Relaxed structures: BiOCl

Sheets with different numbers of (001) layers were taken from layered BiOCl, stacked as in the bulk. Each sheet stands free in vacuum, and its atoms and in-plane lattice relaxed.

A sheet of BiOCl (P4/nmm), 3 layers, relaxed in PBE+D3(BJ) (VASP):
18
Lattice="3.8908 0 0 0 3.8908 0 0 0 32.8509" pbc="T T F"
Cl 1.945 0 6.361
Bi 0 1.945 7.751
O 0 0 9.029
O 1.945 1.945 9.029
Bi 1.945 0 10.308
Cl 0 1.945 11.646
Cl 1.945 0 13.811
Bi 0 1.945 15.147
O 0 0 16.425
O 1.945 1.945 16.425
Bi 1.945 0 17.704
Cl 0 1.945 19.04
Cl 1.945 0 21.205
Bi 0 1.945 22.542
O 0 0 23.822
O 1.945 1.945 23.822
Bi 1.945 0 25.1
Cl 0 1.945 26.49
